Crystal record: BaCa2Ag3O6 (C2/m)

This crystal was built from SrAgO2 (P4/mmm) by replacing 33.3% of the Sr by Ba in an ordered pattern, then replacing Sr by Ca.

Method
Structure relaxed by r2SCAN in our DFT code. Relaxed separately: PBEsol (our DFT code), the machine-learned potential MACE-MPA-0 and SOGGA (VASP).

Computing times, on virtual CPUs of a shared AMD EPYC server
Method | k-points | One run
r2SCAN (our DFT code) | 6×6×5 | 94 s on 1 CPU
r2SCAN (GPAW) | 6×6×5 | not given
PBEsol (our DFT code) | 6×6×5 | 68 s on 1 CPU
SOGGA (VASP) | 6×6×5 | not given
rSCAN (VASP) | 6×6×5 | not given
HSE06 (our DFT code) | 6×6×5 | 1.7 min on 6 CPUs
HISS+SOC (our DFT code) | 6×6×5 | 6.5 min on 16 CPUs
MACE-MPA-0 | n/a | under 1 s on 1 CPU
One run is the wall time to compute the 12-atom cell from scratch, at fixed geometry with those k-points, plus any analysis of its bands, orbitals and charges, which differs between methods.

A machine-learned potential finds that this structure, once disturbed, distorts and gains at least 27 meV per atom. SOGGA is a GGA for solids, which keeps the gradient expansion to second order. The density of states is a broadened average over interpolated bands, and can be 20% or more from the value at the Fermi level itself.

Structure
The crystal is monoclinic (C2/m). Its primitive cell in POSCAR format:
BaCa2Ag3O6
1.0
4.2351 0.0489 3.387
0.0489 4.2351 3.387
-4.1403 -4.1403 3.2148
O Ba Ca Ag
6 1 2 3
Direct
0.8333 0.3333 0.8333
0.1606 0.6871 0.1881
0.5061 0.9796 0.4785
0.3333 0.8333 0.8333
0.6871 0.1606 0.1881
0.9796 0.5061 0.4785
0.3333 0.3333 0.8333
0.6717 0.6717 0.1777
0.995 0.995 0.489
0.0052 0.0052 0.0071
0.3333 0.3333 0.3333
0.6615 0.6615 0.6596

Properties
Property | r2SCAN | PBEsol | MACE-MPA-0 | SOGGA
Formation energy (eV/atom) | −1.610 | −1.505 | −1.551 | −1.491
Volume per atom (Å³) | 14.59 | 14.28 | 15.22 | 14.14
Density of states within 0.4 eV of E_F (states/eV per atom) | 0.15 | 0.17 | n/a | 0.16
Highest phonon at Γ (cm⁻¹) | n/a | 564 | 494 | n/a

It has no band gap in r2SCAN, and the states at the Fermi level are mainly O p and Ag d. It has none in HSE06 or HISS+SOC either.

Stability
At 0 K, PBEsol finds it unstable, with imaginary vibration at the zone centre (down to 96i cm⁻¹).